ZrCuAl2 (P4/mmm)

The starting structure is a calculated one from the Alexandria database (agm003178552).

Method
We optimised the atoms and lattice with plane-wave r2SCAN in our DFT code, keeping the symmetry. For comparison we relaxed it with PBEsol (our DFT code).

Computing times, on virtual CPUs of a shared AMD EPYC server
Method | k-points | One run
r2SCAN (our DFT code) | 9×9×9 | 22 s on 1 CPU
PBEsol (our DFT code) | 9×9×9 | 13 s on 1 CPU
SCAN+rVV10 (VASP) | 9×9×9 | not given
SCAN (GPAW) | 9×9×9 | not given
HSE06 (our DFT code) | 7×7×7 | 34 s on 2 CPUs
HISS (our DFT code) | 7×7×7 | 33 s on 2 CPUs
RPA@r2SCAN (VASP) | n/a | not given
One run is the wall time to compute the 4-atom cell from scratch, at fixed geometry with those k-points, plus any analysis of its bands, orbitals and charges, which differs between methods. The RPA's time for a cell covers about twenty starts of its program, on the primitive cell and several k-meshes, which count as one run.

The plasma energy is the unscreened one, from the bands' slopes on the Fermi surface, which was sampled on a fine grid of its own, and not on the k-mesh. It is not the plasmon's energy, which is shifted by transitions between bands. Among metals that have been measured, Drude fits to optical data mostly come within 10% of such values for simple and noble metals. They are up to about 40% lower for transition metals and their compounds, and lower still for strongly correlated ones. The mean over directions is a root mean square. The resistivity is only the part that phonons cause in a perfect, ordered crystal, by the Boltzmann equation with harmonic phonons and no thermal expansion. In tests, half of 74 compounds measured 1.1 to 2 times r2SCAN's value, or 1.2 to 2.1 times PBEsol's, in part from their defects. A quarter measured more, carbides often several times as much, and a few about a third less than was computed. The mean over directions is the inverse of the mean conductivity, and is near a polycrystal's value.

Properties
Method | Formation energy (eV/atom) | Volume per atom (Å³) | Resistivity from phonons at 300 K (mean over directions), in μΩ cm | Drude plasma energy (mean over directions), in eV
r2SCAN | −0.451 | 16.21 | 14.0 | 4.85
PBEsol | −0.436 | 15.95 | 14.6 | 4.70

It has no band gap in r2SCAN. It has none in HSE06 or HISS either. The force field EAM has no result, as it relaxes the crystal to another structure.

Stability
At 0 K, r2SCAN finds no imaginary vibration in a supercell of 108 atoms. The RPA's numerical error is about 5 meV per atom in a crystal with a clear gap and 15 in one without, or at times three times that, so it doesn't resolve smaller differences. In RPA@r2SCAN (VASP), at the r2SCAN geometry, this crystal's formation energy from the elements is −0.440 eV/atom.

Structure
The crystal is tetragonal (P4/mmm). Its primitive cell in fractional coordinates:
a, b, c = 4.046, 4.046, 3.962 Å; α, β, γ = 90°, 90°, 90°
Al 0 0.5 0.5
Al 0.5 0 0.5
Cu 0.5 0.5 0
Zr 0 0 0